Relaxed structures: In2AlNP2

Films of In2AlNP2 were cut with (010) or (100) faces. Each has the bulk's composition, and bare surfaces. Indices refer to the conventional cell of the ordered crystal (Imm2). The in-plane lattice was held at the bulk's, and all atoms relaxed.

In2AlNP2 (Imm2), relaxed in HSE06:
{"group": "Imm2", "cell": {"a": 3.759, "b": 3.932, "c": 15.968}, "sites": [["Al", "2b", 0, 0.5, 0.6877], ["In", "2b", 0, 0.5, 0.0047], ["In", "2b", 0, 0.5, 0.3059], ["N", "2a", 0, 0, 0.2364], ["P", "2a", 0, 0, 0.607], ["P", "2a", 0, 0, 0.9083]]}

The (010) surface of In2AlNP2 (Imm2), 9.8 Å film, relaxed in HSE06:
30
Lattice="15.9685 0 0 0 3.7587 0 0 0 20.8703" pbc="T T F"
P 1.498 0 6.133
P 6.084 0 6.269
N 12.332 0 6.741
Al 12.777 1.879 6.802
In 7.517 1.879 6.861
In 2.814 1.879 6.991
In 0.099 0 8.277
Al 5.083 0 8.436
P 9.485 1.879 8.401
P 14.444 1.879 8.443
In 11.124 0 8.56
N 4.296 1.879 8.556
P 1.494 0 10.435
P 6.368 0 10.435
N 12.293 0 10.435
In 3.137 1.879 10.435
In 7.992 1.879 10.435
Al 13.178 1.879 10.435
In 11.124 0 12.31
N 4.296 1.879 12.314
Al 5.083 0 12.434
P 14.444 1.879 12.428
P 9.485 1.879 12.47
In 0.099 0 12.593
In 2.814 1.879 13.88
In 7.517 1.879 14.01
N 12.332 0 14.129
Al 12.777 1.879 14.068
P 6.084 0 14.601
P 1.498 0 14.737

The (010) surface of In2AlNP2 (Imm2), 9.8 Å film, relaxed in PBEsol:
30
Lattice="15.8672 0 0 0 3.7576 0 0 0 20.8703" pbc="T T F"
P 1.481 0 6.118
P 6.022 0 6.258
N 12.267 0 6.738
Al 12.682 1.879 6.796
In 7.447 1.879 6.886
In 2.791 1.879 6.998
In 0.11 0 8.273
Al 5.048 0 8.437
P 9.431 1.879 8.401
P 14.356 1.879 8.435
In 11.064 0 8.566
N 4.283 1.879 8.562
P 1.476 0 10.435
P 6.327 0 10.435
N 12.244 0 10.435
In 3.114 1.879 10.435
In 7.947 1.879 10.435
Al 13.103 1.879 10.435
In 11.064 0 12.305
N 4.283 1.879 12.309
Al 5.048 0 12.433
P 14.356 1.879 12.436
P 9.431 1.879 12.47
In 0.11 0 12.597
In 2.791 1.879 13.872
In 7.447 1.879 13.984
N 12.267 0 14.132
Al 12.682 1.879 14.074
P 6.022 0 14.612
P 1.481 0 14.752

The (100) surface of In2AlNP2 (Imm2), 9.4 Å film, relaxed in HSE06:
30
Lattice="3.9319 0 0 0 15.9685 0 0 0 20.5149" pbc="T T F"
P 0 9.641 6.008
P 0 14.048 6.189
In 1.966 8.296 6.705
In 1.966 3.364 6.793
N 0 4.11 6.96
Al 1.966 13.207 7.131
P 1.966 1.283 8.199
In 0 10.948 8.221
In 0 15.692 8.164
P 1.966 6.357 8.305
Al 0 5.027 8.569
N 1.966 12.037 8.55
In 1.966 2.831 10.257
N 0 4.115 10.257
In 1.966 7.935 10.257
P 0 9.461 10.257
Al 1.966 12.879 10.257
P 0 14.247 10.257
Al 0 5.027 11.946
N 1.966 12.037 11.965
P 1.966 6.357 12.21
P 1.966 1.283 12.316
In 0 10.948 12.293
In 0 15.692 12.351
Al 1.966 13.207 13.384
N 0 4.11 13.554
In 1.966 3.364 13.722
In 1.966 8.296 13.81
P 0 14.048 14.326
P 0 9.641 14.507

The (100) surface of In2AlNP2 (Imm2), 9.4 Å film, relaxed in PBEsol:
30
Lattice="3.9352 0 0 0 15.8672 0 0 0 20.5149" pbc="T T F"
P 0 9.589 5.994
P 0 13.964 6.166
In 1.968 8.259 6.723
In 1.968 3.35 6.801
N 0 4.119 6.937
Al 1.968 13.131 7.123
P 1.968 1.259 8.197
In 0 10.875 8.212
In 0 15.573 8.166
P 1.968 6.309 8.304
N 1.968 11.953 8.546
Al 0 4.995 8.576
In 1.968 2.803 10.257
N 0 4.077 10.257
In 1.968 7.886 10.257
P 0 9.404 10.257
Al 1.968 12.783 10.257
P 0 14.138 10.257
Al 0 4.995 11.939
N 1.968 11.953 11.969
P 1.968 6.309 12.211
P 1.968 1.259 12.318
In 0 10.875 12.303
In 0 15.573 12.349
Al 1.968 13.131 13.392
N 0 4.119 13.578
In 1.968 3.35 13.714
In 1.968 8.259 13.792
P 0 13.964 14.349
P 0 9.589 14.521

The (100) surface of In2AlNP2 (Imm2), 9.4 Å film, relaxed in r2SCAN:
30
Lattice="3.9377 0 0 0 16.0056 0 0 0 20.5149" pbc="T T F"
P 0 9.664 6.003
P 0 14.071 6.184
In 1.969 8.319 6.706
In 1.969 3.37 6.788
N 0 4.128 6.96
Al 1.969 13.232 7.117
P 1.969 1.279 8.194
In 0 10.974 8.217
In 0 15.72 8.161
P 1.969 6.371 8.305
N 1.969 12.072 8.548
Al 0 5.045 8.569
In 1.969 2.834 10.257
N 0 4.133 10.257
In 1.969 7.958 10.257
P 0 9.486 10.257
Al 1.969 12.912 10.257
P 0 14.275 10.257
Al 0 5.045 11.946
N 1.969 12.072 11.966
P 1.969 6.371 12.21
P 1.969 1.279 12.321
In 0 10.974 12.298
In 0 15.72 12.353
Al 1.969 13.232 13.398
N 0 4.128 13.554
In 1.969 3.37 13.727
In 1.969 8.319 13.809
P 0 14.071 14.331
P 0 9.664 14.512
